Relaxed structures: Cd4SSe2Te

One point defect at a time was put into Cd4SSe2Te: Te-on-S antisite; Se vacancy; Te interstitial. The perfect cell has 32 atoms. Its lattice was held, and the atoms relaxed.

Cd4SSe2Te (Amm2), relaxed in HSE06:
{"group": "Amm2", "cell": {"a": 4.372, "b": 8.757, "c": 12.364}, "sites": [["Cd", "2a", 0, 0, 0.5106], ["Cd", "2a", 0, 0, 0.9928], ["Cd", "4e", 0.5, 0.2336, 0.7487], ["S", "2b", 0.5, 0, 0.8756], ["Se", "4d", 0, 0.2465, 0.1252], ["Te", "2b", 0.5, 0, 0.3732]]}

A neutral Te-on-S antisite in Cd4SSe2Te (Amm2), 32-atom cell, relaxed in HSE06:
{"group": "Imm2", "cell": {"a": 8.757, "b": 17.487, "c": 12.364}, "sites": [["Cd", "4c", 0.2342, 0.5, 0.2513], ["Cd", "4c", 0.2499, 0.5, 0.763], ["Cd", "4d", 0, 0.125, 0.4906], ["Cd", "4d", 0, 0.1342, 0.9946], ["Cd", "4d", 0, 0.3745, 0.4887], ["Cd", "4d", 0, 0.3752, 0.0124], ["Cd", "8e", 0.2329, 0.2475, 0.2493], ["S", "2b", 0, 0.5, 0.1261], ["S", "4d", 0, 0.2505, 0.1241], ["Se", "8e", 0.2436, 0.3733, 0.8798], ["Se", "8e", 0.2494, 0.373, 0.37], ["Te", "2a", 0, 0, 0.1225], ["Te", "2a", 0, 0, 0.6272], ["Te", "2b", 0, 0.5, 0.6251], ["Te", "4d", 0, 0.2507, 0.6268]]}

A neutral Te-on-S antisite in Cd4SSe2Te (Amm2), 32-atom cell, relaxed in PBEsol:
{"group": "Imm2", "cell": {"a": 8.663, "b": 17.31, "c": 12.23}, "sites": [["Cd", "4c", 0.2339, 0, 0.2514], ["Cd", "4c", 0.2499, 0.5, 0.2633], ["Cd", "4d", 0, 0.1247, 0.0132], ["Cd", "4d", 0, 0.1255, 0.4886], ["Cd", "4d", 0, 0.3657, 0.9944], ["Cd", "4d", 0, 0.3751, 0.4901], ["Cd", "8e", 0.2324, 0.2527, 0.2492], ["S", "2a", 0, 0, 0.1261], ["S", "4d", 0, 0.2497, 0.1238], ["Se", "8e", 0.2428, 0.1268, 0.88], ["Se", "8e", 0.2497, 0.127, 0.3697], ["Te", "2a", 0, 0, 0.6251], ["Te", "2b", 0, 0.5, 0.1222], ["Te", "2b", 0, 0.5, 0.6273], ["Te", "4d", 0, 0.2495, 0.6269]]}

A neutral Te-on-S antisite in Cd4SSe2Te (Amm2), 32-atom cell, relaxed in r2SCAN:
{"group": "Imm2", "cell": {"a": 8.743, "b": 17.469, "c": 12.345}, "sites": [["Cd", "4c", 0.2341, 0, 0.2516], ["Cd", "4c", 0.2499, 0, 0.7634], ["Cd", "4d", 0, 0.1247, 0.0131], ["Cd", "4d", 0, 0.1254, 0.4884], ["Cd", "4d", 0, 0.3656, 0.9941], ["Cd", "4d", 0, 0.375, 0.4902], ["Cd", "8e", 0.2326, 0.2528, 0.2493], ["S", "2a", 0, 0, 0.1262], ["S", "4d", 0, 0.2497, 0.1239], ["Se", "8e", 0.243, 0.1267, 0.8801], ["Se", "8e", 0.2495, 0.1271, 0.3696], ["Te", "2a", 0, 0, 0.625], ["Te", "2b", 0, 0.5, 0.1223], ["Te", "2b", 0, 0.5, 0.6272], ["Te", "4d", 0, 0.2493, 0.6268]]}

A neutral Se vacancy in Cd4SSe2Te (Amm2), 32-atom cell, relaxed in HSE06:
31
Lattice="0 -8.7567 0 8.7437 -4.3783 6.1822 -8.7437 4.3783 6.1822" pbc="T T T"
Cd 0 -4.373 0.105
Se 0 -2.132 1.534
Se 0 -6.568 1.59
Cd -2.278 -6.581 3.077
Cd 2.278 -6.581 3.077
Cd -2.148 -2.287 3.117
Cd 2.148 -2.287 3.117
S -2.215 -4.453 4.592
S 2.215 -4.453 4.592
Te 2.011 -8.826 4.837
Te -2.011 -0.069 4.837
Cd 0 -5.032 5.676
Cd -4.396 -4.36 6.117
Cd 4.396 -4.36 6.117
Cd 4.415 -8.726 6.244
Cd -4.415 0.031 6.244
Cd 0 -0.495 6.958
Se 0 -6.611 7.749
Se -4.416 -6.52 7.743
Se 4.416 -6.52 7.743
Se -4.259 -2.185 7.734
Se 4.259 -2.185 7.734
Cd -1.788 -1.805 9.059
Cd 1.788 -1.805 9.059
Cd -2.218 -6.578 9.27
Cd 2.218 -6.578 9.27
Te -2.142 -4.158 10.678
Te 2.142 -4.158 10.678
S 2.172 -8.647 10.818
S -2.172 0.11 10.818
Cd 0 -8.685 12.279

A neutral Se vacancy in Cd4SSe2Te (Amm2), 32-atom cell, relaxed in PBEsol:
31
Lattice="0 -8.6634 0 8.6548 -4.3317 6.1149 -8.6548 4.3317 6.1149" pbc="T T T"
Cd 0 -4.336 0.098
Se 0 -2.11 1.512
Se 0 -6.505 1.579
Cd -2.254 -6.511 3.054
Cd 2.254 -6.511 3.054
Cd -2.124 -2.26 3.088
Cd 2.124 -2.26 3.088
S -2.201 -4.4 4.545
S 2.201 -4.4 4.545
Te 1.973 -8.733 4.807
Te -1.973 -0.069 4.807
Cd 0 -4.989 5.604
Cd -4.356 -4.312 6.049
Cd 4.356 -4.312 6.049
Cd 4.379 -8.639 6.173
Cd -4.379 0.025 6.173
Cd 0 -0.514 6.904
Se 0 -6.559 7.663
Se -4.376 -6.45 7.659
Se 4.376 -6.45 7.659
Se -4.209 -2.164 7.661
Se 4.209 -2.164 7.661
Cd -1.733 -1.771 8.931
Cd 1.733 -1.771 8.931
Cd -2.196 -6.506 9.171
Cd 2.196 -6.506 9.171
Te -2.119 -4.095 10.546
Te 2.119 -4.095 10.546
S 2.149 -8.557 10.697
S -2.149 0.107 10.697
Cd 0 -8.597 12.139

A neutral Se vacancy in Cd4SSe2Te (Amm2), 32-atom cell, relaxed in r2SCAN:
31
Lattice="0 -8.7435 0 8.7343 -4.3717 6.1726 -8.7343 4.3717 6.1726" pbc="T T T"
Cd 0 -4.371 0.104
Se 0 -2.128 1.531
Se 0 -6.561 1.593
Cd -2.278 -6.573 3.077
Cd 2.278 -6.573 3.077
Cd -2.145 -2.283 3.116
Cd 2.145 -2.283 3.116
S -2.217 -4.444 4.59
S 2.217 -4.444 4.59
Te 2.006 -8.813 4.843
Te -2.006 -0.069 4.843
Cd 0 -5.035 5.664
Cd -4.397 -4.353 6.106
Cd 4.397 -4.353 6.106
Cd 4.42 -8.714 6.237
Cd -4.42 0.03 6.237
Cd 0 -0.515 6.96
Se 0 -6.611 7.739
Se -4.415 -6.508 7.734
Se 4.415 -6.508 7.734
Se -4.254 -2.182 7.726
Se 4.254 -2.182 7.726
Cd -1.759 -1.793 9.015
Cd 1.759 -1.793 9.015
Cd -2.217 -6.565 9.258
Cd 2.217 -6.565 9.258
Te -2.138 -4.138 10.652
Te 2.138 -4.138 10.652
S 2.168 -8.637 10.797
S -2.168 0.106 10.797
Cd 0 -8.675 12.258

A neutral Te interstitial in Cd4SSe2Te (Amm2), 32-atom cell, relaxed in HSE06:
33
Lattice="0 -8.7567 0 8.7437 -4.3783 6.1822 -8.7437 4.3783 6.1822" pbc="T T T"
Cd 0.066 -4.435 0.185
Se 0.186 -6.67 1.54
Se 0.185 -2.206 1.549
Cd -2.088 -6.573 2.85
Cd -2.092 -2.285 2.857
Cd 2.145 -6.382 3.313
Cd 2.124 -2.496 3.335
S -2.056 -4.431 4.257
Te -2.148 -0.048 4.525
Te 2.127 -8.815 4.711
Te 6.617 -8.815 4.711
S 2.041 -4.451 4.952
S 6.703 -4.451 4.952
Cd -4.372 -4.46 5.209
Cd -8.467 -4.443 6.146
Cd -0.277 -4.443 6.146
Cd 4.372 -4.441 6.112
Cd -4.372 -0.068 6.112
Cd 4.372 -8.817 6.3
Cd -0.066 -0.057 6.367
Se -0.185 -6.584 7.731
Se 4.372 -6.591 7.699
Se -0.186 -2.291 7.722
Se 4.372 -2.286 7.695
Te -4.372 -4.504 7.889
Se -4.372 -1.78 8.103
Se -4.372 1.535 8.178
Cd 2.092 -6.664 9.04
Cd 2.088 -2.194 9.033
Cd -2.124 -6.874 9.517
Cd -2.145 -2.004 9.495
S 2.056 -8.809 10.439
Te 2.148 -4.426 10.707

A neutral Te interstitial in Cd4SSe2Te (Amm2), 32-atom cell, relaxed in PBEsol:
33
Lattice="0 -8.6634 0 8.6548 -4.3317 6.1149 -8.6548 4.3317 6.1149" pbc="T T T"
Cd 0.041 -4.36 0.195
Se 0.195 -6.581 1.52
Se 0.182 -2.149 1.538
Cd -2.06 -6.446 2.816
Cd -2.082 -2.197 2.83
Cd 2.182 -6.277 3.235
Cd 2.068 -2.445 3.323
S -2.037 -4.325 4.208
Te -2.108 0.014 4.486
Te 2.118 -8.683 4.646
Te 6.536 -8.683 4.646
S 2.01 -4.415 4.906
S 6.645 -4.415 4.906
Cd -4.327 -4.489 5.161
Cd 4.327 -4.358 6.017
Cd -4.327 -0.095 6.027
Cd -8.365 -4.378 6.07
Cd -0.29 -4.378 6.07
Cd 4.327 -8.696 6.249
Cd -0.041 -0.028 6.31
Se 4.327 -6.477 7.608
Se -0.195 -2.249 7.635
Se 4.327 -2.243 7.615
Se -0.182 -6.481 7.653
Te -4.327 -4.745 7.821
Se -4.327 -2.008 7.851
Se -4.327 1.181 8.277
Cd 2.082 -6.529 8.945
Cd 2.06 -2.114 8.931
Cd -2.182 -1.945 9.35
Cd -2.068 -6.777 9.438
S 2.037 -8.657 10.323
Te 2.108 -4.318 10.601

A neutral Te interstitial in Cd4SSe2Te (Amm2), 32-atom cell, relaxed in r2SCAN:
33
Lattice="0 -8.7435 0 8.7343 -4.3717 6.1726 -8.7343 4.3717 6.1726" pbc="T T T"
Cd 0.066 -4.409 0.206
Se 0.207 -6.658 1.528
Se 0.2 -2.18 1.56
Cd -2.07 -6.541 2.821
Cd -2.087 -2.233 2.85
Cd 2.182 -6.359 3.285
Cd 2.103 -2.48 3.372
S -2.046 -4.395 4.221
Te -2.14 -0.005 4.527
Te 2.128 -8.778 4.721
Te 6.607 -8.778 4.721
S 2.027 -4.463 4.961
S 6.707 -4.463 4.961
Cd -4.367 -4.505 5.164
Cd -8.427 -4.436 6.126
Cd -0.307 -4.436 6.126
Cd 4.367 -4.42 6.085
Cd -4.367 -0.069 6.102
Cd 4.367 -8.784 6.318
Cd -0.066 -0.037 6.378
Se -0.2 -6.552 7.733
Se 4.367 -6.551 7.696
Se -0.207 -2.287 7.7
Se 4.367 -2.278 7.685
Te -4.367 -4.652 7.847
Se -4.367 -1.91 7.989
Se -4.367 1.372 8.276
Cd 2.087 -6.605 9.022
Cd 2.07 -2.169 8.994
Cd -2.103 -6.852 9.545
Cd -2.182 -1.988 9.458
S 2.046 -8.767 10.394
Te 2.14 -4.377 10.699
